Relaxed structures: SnGe7Si4

The amount of P in SnGe7Si4 was varied, by putting it in place of one Si atom (next to 1 Si and 3 Sn) in cells of 48 and 12 atoms. In each cell the atoms and the lattice relaxed.

SnGe7Si4 (P3m1), relaxed in LDA (Quantum ESPRESSO):
{"group": "P3m1", "cell": {"a": 3.952, "c": 19.605}, "sites": [["Ge", "1a", 0, 0, 0.0184], ["Ge", "1a", 0, 0, 0.1431], ["Ge", "1a", 0, 0, 0.6906], ["Ge", "1c", "2/3", "1/3", 0.185], ["Ge", "1c", "2/3", "1/3", 0.3099], ["Ge", "1c", "2/3", "1/3", 0.8518], ["Ge", "1c", "2/3", "1/3", 0.9766], ["Si", "1a", 0, 0, 0.3489], ["Si", "1a", 0, 0, 0.8128], ["Si", "1c", "2/3", "1/3", 0.5321], ["Si", "1c", "2/3", "1/3", 0.6509], ["Sn", "1a", 0, 0, 0.4799]]}

SnGe7Si4 (P3m1), relaxed in MS2 (GPAW):
{"group": "P3m1", "cell": {"a": 3.99, "c": 19.798}, "sites": [["Ge", "1a", 0, 0, 0.0186], ["Ge", "1a", 0, 0, 0.1433], ["Ge", "1a", 0, 0, 0.6901], ["Ge", "1c", "2/3", "1/3", 0.1853], ["Ge", "1c", "2/3", "1/3", 0.3102], ["Ge", "1c", "2/3", "1/3", 0.8518], ["Ge", "1c", "2/3", "1/3", 0.9766], ["Si", "1a", 0, 0, 0.3495], ["Si", "1a", 0, 0, 0.8124], ["Si", "1c", "2/3", "1/3", 0.5315], ["Si", "1c", "2/3", "1/3", 0.6502], ["Sn", "1a", 0, 0, 0.4806]]}

P substituting for Si (next to 1 Si and 3 Sn) in SnGe7Si4 (P3m1), 6.25% P, relaxed in r2SCAN (VASP):
{"group": "P3m1", "cell": {"a": 7.996, "c": 19.735}, "sites": [["Ge", "1a", 0, 0, 0.1844], ["Ge", "1a", 0, 0, 0.31], ["Ge", "1a", 0, 0, 0.8518], ["Ge", "1a", 0, 0, 0.977], ["Ge", "1c", "2/3", "1/3", 0.0179], ["Ge", "1c", "2/3", "1/3", 0.1433], ["Ge", "1c", "2/3", "1/3", 0.6915], ["Ge", "3d", 0.0001, 0.5, 0.3103], ["Ge", "3d", 0.0004, 0.5002, 0.9764], ["Ge", "3d", 0.0009, 0.5004, 0.851], ["Ge", "3d", 0.1663, 0.3326, 0.6894], ["Ge", "3d", 0.1667, 0.3335, 0.1434], ["Ge", "3d", 0.1668, 0.3335, 0.0182], ["Ge", "3d", 0.5, 0, 0.1847], ["P", "1a", 0, 0, 0.5317], ["Si", "1a", 0, 0, 0.6493], ["Si", "1c", "2/3", "1/3", 0.3477], ["Si", "1c", "2/3", "1/3", 0.8135], ["Si", "3d", 0.166, 0.332, 0.8123], ["Si", "3d", 0.1663, 0.3326, 0.3489], ["Si", "3d", 0.501, 0.002, 0.6521], ["Si", "3d", 0.5029, 0.0057, 0.5336], ["Sn", "1c", "2/3", "1/3", 0.4786], ["Sn", "3d", 0.17, 0.3399, 0.4809]]}

P substituting for Si (next to 1 Si and 3 Sn) in SnGe7Si4 (P3m1), 6.25% P, relaxed in PBEsol (GPAW):
{"group": "P3m1", "cell": {"a": 8.007, "c": 19.719}, "sites": [["Ge", "1a", 0, 0, 0.1845], ["Ge", "1a", 0, 0, 0.3103], ["Ge", "1a", 0, 0, 0.8518], ["Ge", "1a", 0, 0, 0.9771], ["Ge", "1c", "2/3", "1/3", 0.0178], ["Ge", "1c", "2/3", "1/3", 0.1435], ["Ge", "1c", "2/3", "1/3", 0.6914], ["Ge", "3d", 0.0003, 0.5002, 0.3106], ["Ge", "3d", 0.0005, 0.5002, 0.9764], ["Ge", "3d", 0.0011, 0.5006, 0.8508], ["Ge", "3d", 0.1662, 0.3324, 0.689], ["Ge", "3d", 0.1667, 0.3335, 0.1436], ["Ge", "3d", 0.1668, 0.3336, 0.0182], ["Ge", "3d", 0.5, 0, 0.1848], ["P", "1a", 0, 0, 0.531], ["Si", "1a", 0, 0, 0.6488], ["Si", "1c", "2/3", "1/3", 0.3477], ["Si", "1c", "2/3", "1/3", 0.8138], ["Si", "3d", 0.1659, 0.3318, 0.8122], ["Si", "3d", 0.1663, 0.3326, 0.3492], ["Si", "3d", 0.501, 0.0021, 0.6521], ["Si", "3d", 0.5031, 0.0062, 0.5335], ["Sn", "1c", "2/3", "1/3", 0.4783], ["Sn", "3d", 0.1701, 0.3402, 0.481]]}

P substituting for Si (next to 1 Si and 3 Sn) in SnGe7Si4 (P3m1), 6.25% P, relaxed in LDA (SIESTA):
{"group": "P3m1", "cell": {"a": 7.981, "c": 19.644}, "sites": [["Ge", "1a", 0, 0, 0.1847], ["Ge", "1a", 0, 0, 0.3106], ["Ge", "1a", 0, 0, 0.8516], ["Ge", "1a", 0, 0, 0.977], ["Ge", "1c", "2/3", "1/3", 0.0178], ["Ge", "1c", "2/3", "1/3", 0.1435], ["Ge", "1c", "2/3", "1/3", 0.6914], ["Ge", "3d", 0.0001, 0.5, 0.1848], ["Ge", "3d", 0.0003, 0.5002, 0.3107], ["Ge", "3d", 0.0004, 0.5002, 0.9763], ["Ge", "3d", 0.0011, 0.5006, 0.8506], ["Ge", "3d", 0.1662, 0.3324, 0.6889], ["Ge", "3d", 0.1667, 0.3335, 0.1437], ["Ge", "3d", 0.1668, 0.3336, 0.0181], ["P", "1a", 0, 0, 0.5311], ["Si", "1a", 0, 0, 0.649], ["Si", "1c", "2/3", "1/3", 0.3476], ["Si", "1c", "2/3", "1/3", 0.8137], ["Si", "3d", 0.1659, 0.3318, 0.8122], ["Si", "3d", 0.1664, 0.3327, 0.3492], ["Si", "3d", 0.501, 0.0021, 0.6522], ["Si", "3d", 0.5032, 0.0064, 0.5335], ["Sn", "1c", "2/3", "1/3", 0.4783], ["Sn", "3d", 0.1705, 0.3409, 0.481]]}

P substituting for Si (next to 1 Si and 3 Sn) in SnGe7Si4 (P3m1), 25% P, relaxed in r2SCAN (VASP):
12
Lattice="3.994 0 0 -1.997 -3.4589 0 0 0 -19.7158" pbc="T T T"
Ge 0 -2.306 -19.24
Ge 0 -2.306 -16.765
Si 1.997 -1.153 -16.002
Ge 1.997 -1.153 -13.578
Si 0 -2.306 -12.858
P 0 -2.306 -10.575
Sn 1.997 -1.153 -9.47
Si 1.997 -1.153 -6.861
Ge 0 -2.306 -6.129
Ge 0 -2.306 -3.645
Ge 1.997 -1.153 -2.823
Ge 1.997 -1.153 -0.348

P substituting for Si (next to 1 Si and 3 Sn) in SnGe7Si4 (P3m1), 25% P, relaxed in PBEsol (GPAW):
12
Lattice="4.0002 0 0 -2.0001 -3.4643 0 0 0 -19.6789" pbc="T T T"
Ge 0 -2.31 -19.202
Ge 0 -2.31 -16.725
Si 2 -1.155 -15.97
Ge 2 -1.155 -13.544
Si 0 -2.31 -12.835
P 0 -2.31 -10.545
Sn 2 -1.155 -9.458
Si 2 -1.155 -6.856
Ge 0 -2.31 -6.127
Ge 0 -2.31 -3.641
Ge 2 -1.155 -2.824
Ge 2 -1.155 -0.345

P substituting for Si (next to 1 Si and 3 Sn) in SnGe7Si4 (P3m1), 25% P, relaxed in LDA (Quantum ESPRESSO):
12
Lattice="3.9589 0 0 -1.9795 -3.4285 0 0 0 -19.485" pbc="T T T"
Ge 0 -2.286 -19.014
Ge 0 -2.286 -16.563
Si 1.979 -1.143 -15.819
Ge 1.979 -1.143 -13.417
Si 0 -2.286 -12.72
P 0 -2.286 -10.447
Sn 1.979 -1.143 -9.36
Si 1.979 -1.143 -6.776
Ge 0 -2.286 -6.059
Ge 0 -2.286 -3.6
Ge 1.979 -1.143 -2.793
Ge 1.979 -1.143 -0.341

P substituting for Si (next to 1 Si and 3 Sn) in SnGe7Si4 (P3m1), 25% P, relaxed in MS2 (GPAW):
12
Lattice="3.9954 0 0 -1.9977 -3.4601 0 0 0 -19.6479" pbc="T T T"
Ge 0 -2.307 -19.176
Ge 0 -2.307 -16.704
Si 1.998 -1.153 -15.947
Ge 1.998 -1.153 -13.524
Si 0 -2.307 -12.809
P 0 -2.307 -10.526
Sn 1.998 -1.153 -9.444
Si 1.998 -1.153 -6.845
Ge 0 -2.307 -6.112
Ge 0 -2.307 -3.633
Ge 1.998 -1.153 -2.819
Ge 1.998 -1.153 -0.347
